Computed properties of Hf3Ta2N5 (C2/m)

Hf3Ta2N5 was built from Hf3Nb2N5 (C2/m; itself made from HfN by substitution) by replacing Nb by Ta.

We optimised the atoms and lattice with plane-wave r2SCAN in VASP, keeping the symmetry. For comparison we relaxed it with the machine-learned potential PET-OMAD-S.

Computing times, on virtual CPUs of a shared Intel Xeon server
Method | k-points | One run
r2SCAN (VASP) | 10×10×10 | 4.3 min on 12 CPUs
LAK (VASP) | 10×10×10 | 4.6 min on 12 CPUs
PET-OMAD-S | n/a | under 1 s on 1 CPU
One run is the wall time to compute the 10-atom cell from scratch, at fixed geometry with those k-points, plus any analysis of its bands, orbitals and charges, which differs between methods.

The density of states is a broadened average over interpolated bands, and can be 20% or more from the value at the Fermi level itself.

Property | r2SCAN | PET-OMAD-S
Formation energy (eV/atom) | −1.613 | −1.607
Volume per atom (Å³) | 11.18 | 10.98
Bulk modulus (GPa) | n/a | 261
Density of states at E_F (states/eV per atom) | 0.28 | n/a

It has no band gap in r2SCAN, and the states at the Fermi level are mainly Ta d and Hf d.

At 0 K, PET-OMAD-S finds it unstable, with imaginary vibration in a supercell of 80 atoms (down to 123i cm⁻¹).

The crystal is monoclinic, C2/m (No. 12), with a = 10.599 Å, b = 3.155 Å, c = 7.665 Å, β = 119.2°. Its sites are N 2c (0, 0, 1/2), 4i (0.1991, 0, 0.297), 4i (0.4098, 0, 0.108); Ta 4i (0.7946, 0, 0.180); Hf 2a (0, 0, 0), 4i (0.3996, 0, 0.593).